Relaxed structures: Ta2VC2Si

One point defect at a time was put into Ta2VC2Si: Si vacancy; Ta vacancy (5-fold site); Si-on-Ta antisite (5-fold site). The perfect cell has 30 atoms. Its lattice was held, and the atoms relaxed.

Ta2VC2Si (I4mm), relaxed in r2SCAN:
{"group": "I4mm", "cell": {"a": 2.997, "c": 17.381}, "sites": [["C", "2a", 0, 0, 0.1448], ["C", "2a", 0, 0, 0.5151], ["Si", "2a", 0, 0, 0.7871], ["Ta", "2a", 0, 0, 0.022], ["Ta", "2a", 0, 0, 0.3903], ["V", "2a", 0, 0, 0.6407]]}

Ta2VC2Si (I4mm), relaxed in PBEsol:
{"group": "I4mm", "cell": {"a": 2.98, "c": 17.247}, "sites": [["C", "2a", 0, 0, 0.1464], ["C", "2a", 0, 0, 0.5148], ["Si", "2a", 0, 0, 0.7861], ["Ta", "2a", 0, 0, 0.0224], ["Ta", "2a", 0, 0, 0.3901], ["V", "2a", 0, 0, 0.6402]]}

Ta2VC2Si (I4mm), relaxed in r2SCAN+SOC:
{"group": "I4mm", "cell": {"a": 2.995, "c": 17.38}, "sites": [["C", "2a", 0, 0, 0.1448], ["C", "2a", 0, 0, 0.5151], ["Si", "2a", 0, 0, 0.7871], ["Ta", "2a", 0, 0, 0.0219], ["Ta", "2a", 0, 0, 0.3903], ["V", "2a", 0, 0, 0.6407]]}

A neutral Si vacancy in Ta2VC2Si (I4mm), 30-atom cell, relaxed in r2SCAN:
{"group": "I4", "cell": {"a": 6.702, "c": 17.381}, "sites": [["C", "2a", 0, 0, 0.0825], ["C", "2a", 0, 0, 0.4548], ["C", "8c", 0.0996, 0.7005, 0.9552], ["C", "8c", 0.0999, 0.7004, 0.5857], ["Si", "8c", 0.1086, 0.7004, 0.3115], ["Ta", "2a", 0, 0, 0.2075], ["Ta", "2a", 0, 0, 0.5767], ["Ta", "8c", 0.096, 0.7047, 0.711], ["Ta", "8c", 0.0999, 0.6988, 0.0783], ["V", "2a", 0, 0, 0.9642], ["V", "8c", 0.1024, 0.6996, 0.4584]]}

A neutral Si vacancy in Ta2VC2Si (I4mm), 30-atom cell, relaxed in PBEsol:
{"group": "I4", "cell": {"a": 6.664, "c": 17.247}, "sites": [["C", "2a", 0, 0, 0.0818], ["C", "2a", 0, 0, 0.4535], ["C", "8c", 0.0995, 0.7003, 0.9539], ["C", "8c", 0.0999, 0.7005, 0.5859], ["Si", "8c", 0.1074, 0.703, 0.3123], ["Ta", "2a", 0, 0, 0.2073], ["Ta", "2a", 0, 0, 0.5765], ["Ta", "8c", 0.0947, 0.705, 0.7113], ["Ta", "8c", 0.0997, 0.6989, 0.0781], ["V", "2a", 0, 0, 0.9632], ["V", "8c", 0.1024, 0.6996, 0.4593]]}

A neutral Si vacancy in Ta2VC2Si (I4mm), 30-atom cell, relaxed in r2SCAN+SOC:
{"group": "I4", "cell": {"a": 6.698, "c": 17.38}, "sites": [["C", "2a", 0, 0, 0.0825], ["C", "2a", 0, 0, 0.4548], ["C", "8c", 0.0996, 0.7006, 0.9552], ["C", "8c", 0.0999, 0.7004, 0.5856], ["Si", "8c", 0.1086, 0.7, 0.3114], ["Ta", "2a", 0, 0, 0.2075], ["Ta", "2a", 0, 0, 0.5769], ["Ta", "8c", 0.0964, 0.7044, 0.711], ["Ta", "8c", 0.1, 0.6988, 0.0784], ["V", "2a", 0, 0, 0.9643], ["V", "8c", 0.1023, 0.6997, 0.4584]]}

A neutral Ta vacancy (5-fold site) in Ta2VC2Si (I4mm), 30-atom cell, relaxed in r2SCAN:
{"group": "I4", "cell": {"a": 6.702, "c": 17.381}, "sites": [["C", "2a", 0, 0, 0.4843], ["C", "2a", 0, 0, 0.8525], ["C", "8c", 0.0981, 0.704, 0.9842], ["C", "8c", 0.1031, 0.6995, 0.3567], ["Si", "2a", 0, 0, 0.2125], ["Si", "8c", 0.1017, 0.6995, 0.7128], ["Ta", "2a", 0, 0, 0.609], ["Ta", "8c", 0.0962, 0.7016, 0.1059], ["Ta", "8c", 0.1079, 0.6981, 0.4786], ["V", "2a", 0, 0, 0.3612], ["V", "8c", 0.0981, 0.7048, 0.8626]]}

A neutral Ta vacancy (5-fold site) in Ta2VC2Si (I4mm), 30-atom cell, relaxed in PBEsol:
{"group": "I4", "cell": {"a": 6.664, "c": 17.247}, "sites": [["C", "2a", 0, 0, 0.4847], ["C", "2a", 0, 0, 0.852], ["C", "8c", 0.0976, 0.707, 0.9838], ["C", "8c", 0.1017, 0.6993, 0.355], ["Si", "2a", 0, 0, 0.2138], ["Si", "8c", 0.1014, 0.6992, 0.7136], ["Ta", "2a", 0, 0, 0.6095], ["Ta", "8c", 0.0962, 0.7022, 0.1062], ["Ta", "8c", 0.106, 0.698, 0.4785], ["V", "2a", 0, 0, 0.3617], ["V", "8c", 0.0988, 0.704, 0.863]]}

A neutral Ta vacancy (5-fold site) in Ta2VC2Si (I4mm), 30-atom cell, relaxed in r2SCAN+SOC:
{"group": "I4", "cell": {"a": 6.698, "c": 17.38}, "sites": [["C", "2a", 0, 0, 0.4843], ["C", "2a", 0, 0, 0.8526], ["C", "8c", 0.0982, 0.7039, 0.9842], ["C", "8c", 0.1031, 0.6995, 0.3567], ["Si", "2a", 0, 0, 0.2122], ["Si", "8c", 0.1015, 0.6993, 0.7127], ["Ta", "2a", 0, 0, 0.6091], ["Ta", "8c", 0.0965, 0.7016, 0.106], ["Ta", "8c", 0.108, 0.6981, 0.4787], ["V", "2a", 0, 0, 0.3612], ["V", "8c", 0.0979, 0.7048, 0.8626]]}

A neutral Si-on-Ta antisite (5-fold site) in Ta2VC2Si (I4mm), 30-atom cell, relaxed in r2SCAN:
{"group": "I4", "cell": {"a": 6.702, "c": 17.381}, "sites": [["C", "2a", 0, 0, 0.4846], ["C", "2a", 0, 0, 0.8651], ["C", "8c", 0.097, 0.7137, 0.9838], ["C", "8c", 0.0998, 0.6997, 0.3551], ["Si", "2a", 0, 0, 0.2142], ["Si", "2a", 0, 0, 0.9739], ["Si", "8c", 0.0975, 0.6983, 0.7124], ["Ta", "2a", 0, 0, 0.61], ["Ta", "8c", 0.0975, 0.7047, 0.1077], ["Ta", "8c", 0.0976, 0.6994, 0.4785], ["V", "2a", 0, 0, 0.36], ["V", "8c", 0.1022, 0.6982, 0.8605]]}

A neutral Si-on-Ta antisite (5-fold site) in Ta2VC2Si (I4mm), 30-atom cell, relaxed in PBEsol:
{"group": "I4", "cell": {"a": 6.664, "c": 17.247}, "sites": [["C", "2a", 0, 0, 0.4846], ["C", "2a", 0, 0, 0.8621], ["C", "8c", 0.0971, 0.7149, 0.9842], ["C", "8c", 0.0998, 0.6996, 0.3536], ["Si", "2a", 0, 0, 0.2152], ["Si", "2a", 0, 0, 0.9735], ["Si", "8c", 0.0977, 0.6984, 0.7135], ["Ta", "2a", 0, 0, 0.6102], ["Ta", "8c", 0.0964, 0.6995, 0.4781], ["Ta", "8c", 0.0981, 0.704, 0.1082], ["V", "2a", 0, 0, 0.3605], ["V", "8c", 0.1018, 0.6993, 0.8611]]}

A neutral Si-on-Ta antisite (5-fold site) in Ta2VC2Si (I4mm), 30-atom cell, relaxed in r2SCAN+SOC:
{"group": "I4", "cell": {"a": 6.698, "c": 17.38}, "sites": [["C", "2a", 0, 0, 0.4845], ["C", "2a", 0, 0, 0.8646], ["C", "8c", 0.0968, 0.7141, 0.9839], ["C", "8c", 0.0998, 0.6997, 0.3551], ["Si", "2a", 0, 0, 0.214], ["Si", "2a", 0, 0, 0.9735], ["Si", "8c", 0.0978, 0.6989, 0.7125], ["Ta", "2a", 0, 0, 0.61], ["Ta", "8c", 0.0974, 0.7041, 0.1078], ["Ta", "8c", 0.0975, 0.6994, 0.4785], ["V", "2a", 0, 0, 0.36], ["V", "8c", 0.102, 0.6983, 0.8605]]}
